Mn2CoCuSb2 (P-4m2)

The starting structure is that of CuMnSb (F-43m), with 1/2 of the Cu replaced by Co in one ordered arrangement.

How was it computed?
PBEsol: plane-wave DFT (VASP), gave the structure
MACE-MPA-0: machine-learned potential, relaxed for itself

Computing times, on virtual CPUs of a shared server
Method | k-points | One run
PBEsol (VASP) | 9×9×6 | 2.9 min on 2 CPUs
MACE-MPA-0 | n/a | under 1 s on 1 CPU
One run is the wall time to compute the 6-atom cell from scratch, at fixed geometry with those k-points, plus any analysis of its bands, orbitals and charges, which differs between methods.

The density of states is a broadened average over interpolated bands, and can be 20% or more from the value at the Fermi level itself. The formation energy's elemental references include antiferromagnetic fcc Mn. Bulk Mn2CoCuSb2 was computed with parallel spins. At its relaxed geometry under PBEsol, the lower of two antiparallel starts ends about 75 meV per magnetic atom higher, and no other order was tried.

Where are the atoms?
data_Mn2CoCuSb2
_symmetry_space_group_name_H-M 'P-4m2'
_symmetry_Int_Tables_number 115
_cell_length_a 4.12
_cell_length_b 4.12
_cell_length_c 5.926
_cell_angle_alpha 90
_cell_angle_beta 90
_cell_angle_gamma 90
loop_
_atom_site_label
_atom_site_fract_x
_atom_site_fract_y
_atom_site_fract_z
Mn1 0.5 0 0.2396
Co1 0.5 0.5 0
Cu1 0 0 0.5
Sb1 0 0.5 0.2394

What does the calculation predict?
Property | PBEsol | MACE-MPA-0
Formation energy (eV/atom) | 0.000 | −0.073
Spin moment per atom (μB) | 1.33 | n/a
Volume per atom (Å³) | 16.77 | 17.73
Bulk modulus (GPa) | n/a | 86
Density of states at E_F (states/eV per atom) | 0.29 | n/a

It has no band gap in PBEsol.

What is known of its stability?
At 0 K, MACE-MPA-0 finds no imaginary vibration in a supercell of 48 atoms.